Relaxed structures: Ge5Si9C2

In Ge5Si9C2, one Si atom in 27 (site 6 of 9) was replaced by Ga or Pb. All runs used one cell of 48 atoms, in which the atoms and the lattice relaxed.

Ge5Si9C2 (Cm), relaxed in r2SCAN (VASP):
{"group": "Cm", "cell": {"a": 6.479, "b": 3.742, "c": 24.601, "beta": 95.04}, "sites": [["C", "2a", 0.0582, 0.5, 0.675], ["C", "2a", 0.1613, 0, 0.4836], ["Ge", "2a", 0.0309, 0, 0.0927], ["Ge", "2a", 0.0641, 0, 0.1923], ["Ge", "2a", 0.3197, 0.5, 0.4587], ["Ge", "2a", 0.3999, 0.5, 0.6999], ["Ge", "2a", 0.4418, 0, 0.3252], ["Si", "2a", 0.0325, 0.5, 0.5974], ["Si", "2a", 0.1537, 0.5, 0.9614], ["Si", "2a", 0.1856, 0.5, 0.0571], ["Si", "2a", 0.187, 0, 0.5611], ["Si", "2a", 0.2772, 0, 0.8316], ["Si", "2a", 0.287, 0.5, 0.3607], ["Si", "2a", 0.3091, 0, 0.9276], ["Si", "2a", 0.4093, 0, 0.2277], ["Si", "2a", 0.4326, 0.5, 0.7981]]}

Ge5Si9C2 (Cm), relaxed in PBEsol (GPAW):
{"group": "Cm", "cell": {"a": 6.466, "b": 3.74, "c": 24.677, "beta": 94.99}, "sites": [["C", "2a", 0.3387, 0.5, 0.5161], ["C", "2a", 0.4417, 0, 0.3248], ["Ge", "2a", 0.0585, 0.5, 0.6743], ["Ge", "2a", 0.0997, 0, 0.3008], ["Ge", "2a", 0.1807, 0, 0.54], ["Ge", "2a", 0.4362, 0.5, 0.808], ["Ge", "2a", 0.4689, 0.5, 0.9074], ["Si", "2a", 0.0675, 0, 0.2026], ["Si", "2a", 0.0904, 0.5, 0.7717], ["Si", "2a", 0.191, 0.5, 0.0732], ["Si", "2a", 0.2128, 0, 0.638], ["Si", "2a", 0.2228, 0.5, 0.1689], ["Si", "2a", 0.3131, 0.5, 0.4387], ["Si", "2a", 0.3147, 0, 0.9438], ["Si", "2a", 0.3461, 0, 0.0392], ["Si", "2a", 0.4673, 0, 0.4022]]}

Ga substituting for Si (site 6 of 9) in Ge5Si9C2 (Cm), 1 in 27, relaxed in r2SCAN (VASP):
48
Lattice="-0.0011 6.4772 0.0018 5.6089 -3.2395 0.0018 -1.8806 -1.0858 -24.5868" pbc="T T T"
Si -0.008 0.007 -23.183
Si 3.722 -0.01 -23.183
Si 1.871 3.228 -23.181
Ge 1.855 -1.088 -22.297
Ge 3.736 2.15 -22.293
Ge -0.009 2.161 -22.295
Ge 1.859 -1.086 -19.857
Ge -0.009 2.158 -19.856
Ge 3.734 2.152 -19.854
Si 3.73 -2.165 -18.98
Si 1.86 1.074 -18.98
Si -0.009 4.313 -18.97
Ge 3.731 -2.164 -16.589
Ge 1.861 1.074 -16.589
Ge -0.008 4.314 -16.582
Si -0.01 -0.004 -15.714
Si 3.729 -0.006 -15.712
Si 1.861 3.232 -15.712
Ge -0.009 -0.004 -13.312
Ge 3.73 -0.006 -13.31
Ge 1.86 3.232 -13.31
C 1.858 -1.087 -12.705
C -0.011 2.153 -12.699
C 3.728 2.152 -12.697
Si 1.866 -1.082 -10.808
Si -0.004 2.157 -10.8
Si 3.735 2.156 -10.798
Si 3.728 -2.162 -9.894
Si 1.861 1.071 -9.894
Si -0.005 4.316 -9.892
C 3.732 -2.158 -8.006
C 1.867 1.072 -8.006
C 0.003 4.32 -8.004
Ge -0.015 0.002 -7.367
Ge 3.741 0 -7.366
Ge 1.863 3.224 -7.365
Si -0.017 0.01 -4.972
Si 3.755 0.009 -4.97
Si 1.869 3.219 -4.971
Si -0.005 2.156 -4.158
Si 3.734 2.155 -4.156
Ga 1.863 -1.084 -4.124
Si 0.003 2.161 -1.789
Si 3.742 2.161 -1.787
Si 1.875 -1.077 -1.748
Si 3.743 -2.159 -0.941
Si 1.872 1.082 -0.941
Si 0.002 4.32 -0.944

Ga substituting for Si (site 6 of 9) in Ge5Si9C2 (Cm), 1 in 27, relaxed in PBEsol (GPAW):
48
Lattice="-0.0013 6.4724 0.0016 5.6046 -3.2373 0.0016 -1.8782 -1.0844 -24.6738" pbc="T T T"
Si -0.008 0.011 -23.277
Si 3.716 -0.012 -23.277
Si 1.873 3.224 -23.276
Ge 1.851 -1.089 -22.375
Ge 3.736 2.146 -22.371
Ge -0.009 2.163 -22.373
Ge 1.856 -1.086 -19.932
Ge 3.733 2.149 -19.929
Ge -0.008 2.159 -19.931
Si 3.727 -2.163 -19.037
Si 1.859 1.073 -19.037
Si -0.009 4.31 -19.022
Ge 3.729 -2.162 -16.642
Ge 1.861 1.074 -16.642
Ge -0.007 4.311 -16.63
Si -0.009 -0.002 -15.745
Si 3.726 -0.006 -15.744
Si 1.861 3.229 -15.744
Ge -0.009 -0.003 -13.338
Ge 3.728 -0.006 -13.336
Ge 1.86 3.23 -13.336
C 1.858 -1.085 -12.749
C -0.01 2.152 -12.742
C 3.726 2.151 -12.74
Si 1.865 -1.081 -10.847
Si -0.004 2.156 -10.838
Si 3.733 2.155 -10.836
Si 3.726 -2.159 -9.925
Si 1.862 1.07 -9.925
Si -0.003 4.314 -9.923
C 3.728 -2.157 -8.031
C 1.865 1.07 -8.031
C 0.003 4.317 -8.029
Ge -0.015 0.003 -7.413
Ge 3.74 0.001 -7.412
Ge 1.863 3.222 -7.412
Si -0.025 0.014 -5.013
Si 3.759 0.013 -5.011
Si 1.867 3.208 -5.012
Si -0.005 2.155 -4.18
Si 3.731 2.154 -4.178
Ga 1.862 -1.083 -4.133
Si 0.003 2.159 -1.811
Si 3.739 2.159 -1.81
Si 1.873 -1.076 -1.744
Si -0.003 4.314 -0.951
Si 3.744 -2.16 -0.948
Si 1.87 1.086 -0.948

Pb substituting for Si (site 6 of 9) in Ge5Si9C2 (Cm), 1 in 27, relaxed in r2SCAN (VASP):
48
Lattice="-0.0001 6.5162 0.0002 5.6432 -3.2582 0.0002 -1.8824 -1.0868 -24.6478" pbc="T T T"
Si -0.001 0.022 -23.18
Si 3.742 -0.012 -23.179
Si 1.899 3.246 -23.18
Ge 1.867 -1.094 -22.318
Ge -0.001 2.186 -22.318
Ge 3.773 2.164 -22.318
Ge 1.873 -1.091 -19.874
Ge -0.002 2.177 -19.874
Ge 3.766 2.167 -19.874
Si 3.76 -2.173 -19.022
Si 1.879 1.084 -19.022
Si -0.002 4.343 -19.004
Ge 3.759 -2.173 -16.628
Ge 1.879 1.084 -16.628
Ge -0.002 4.343 -16.615
Si -0.003 0.002 -15.763
Si 3.759 -0.002 -15.762
Si 1.881 3.255 -15.763
Ge -0.001 0.002 -13.361
Ge 3.761 -0.001 -13.36
Ge 1.882 3.257 -13.36
C 1.881 -1.086 -12.759
C 0 2.172 -12.75
C 3.762 2.172 -12.75
Si 1.881 -1.086 -10.861
Si 0 2.172 -10.849
Si 3.762 2.172 -10.849
Si 3.756 -2.168 -9.971
Si 1.881 1.079 -9.971
Si 0.006 4.348 -9.971
C 3.758 -2.17 -8.071
C 1.881 1.082 -8.071
C 0.003 4.346 -8.071
Ge -0.024 0.014 -7.461
Ge 3.786 0.014 -7.461
Ge 1.881 3.23 -7.461
Si -0.162 0.094 -5.065
Si 3.925 0.094 -5.065
Si 1.881 3.071 -5.065
Pb 1.881 -1.086 -4.122
Si 0 2.172 -4.148
Si 3.762 2.172 -4.147
Si 0 2.172 -1.765
Si 3.763 2.172 -1.765
Si 1.881 -1.086 -1.541
Si 3.793 -2.189 -0.88
Si 1.881 1.121 -0.88
Si -0.03 4.327 -0.88

Pb substituting for Si (site 6 of 9) in Ge5Si9C2 (Cm), 1 in 27, relaxed in PBEsol (GPAW):
48
Lattice="-0.0025 6.5085 -0.0002 5.6353 -3.2565 -0.0002 -1.8763 -1.0833 -24.7185" pbc="T T T"
Si 0.001 0.025 -23.265
Si 3.736 -0.013 -23.265
Si 1.899 3.242 -23.265
Ge 1.864 -1.094 -22.383
Ge 0 2.187 -22.382
Ge 3.771 2.16 -22.382
Ge 1.872 -1.089 -19.937
Ge 0 2.179 -19.935
Ge 3.763 2.164 -19.935
Si 3.757 -2.171 -19.066
Si 1.878 1.084 -19.066
Si -0.001 4.339 -19.041
Ge 3.758 -2.17 -16.668
Ge 1.879 1.084 -16.668
Ge 0 4.34 -16.649
Si 0 0.005 -15.781
Si 3.755 -0.002 -15.781
Si 1.881 3.251 -15.782
Ge 0.002 0.004 -13.374
Ge 3.757 -0.001 -13.374
Ge 1.881 3.253 -13.374
C 1.879 -1.085 -12.793
C 0 2.17 -12.782
C 3.756 2.168 -12.782
Si 1.879 -1.085 -10.891
Si 0 2.171 -10.876
Si 3.757 2.168 -10.876
Si 3.75 -2.167 -9.995
Si 1.878 1.076 -9.995
Si 0.006 4.343 -9.994
C 3.752 -2.168 -8.09
C 1.878 1.078 -8.09
C 0.005 4.343 -8.09
Ge -0.022 0.011 -7.5
Ge 3.775 0.01 -7.5
Ge 1.876 3.229 -7.5
Si -0.16 0.093 -5.098
Si 3.917 0.091 -5.098
Si 1.877 3.068 -5.098
Si -0.001 2.17 -4.168
Si 3.755 2.168 -4.168
Pb 1.878 -1.086 -4.14
Si -0.001 2.17 -1.789
Si 3.755 2.168 -1.789
Si 1.879 -1.085 -1.559
Si 3.79 -2.19 -0.894
Si 1.877 1.122 -0.894
Si -0.035 4.32 -0.894
